Relaxed structures: ZnTiSb2

In ZnTiSb2, every Ti atom was replaced by Zr, Hf or Ta. Each began in the structure of ZnTiSb2, and the atoms and the lattice relaxed within its symmetry.

ZnZrSb2 (R3m), held on the lattice of ZnTiSb2, relaxed in PBE (VASP):
{"group": "R3m", "cell": {"a": 4.455, "c": 21.148}, "sites": [["Sb", "3a", 0, 0, 0.1187], ["Sb", "3a", 0, 0, 0.6369], ["Zn", "3a", 0, 0, 0.9871], ["Zr", "3a", 0, 0, 0.5073]]}
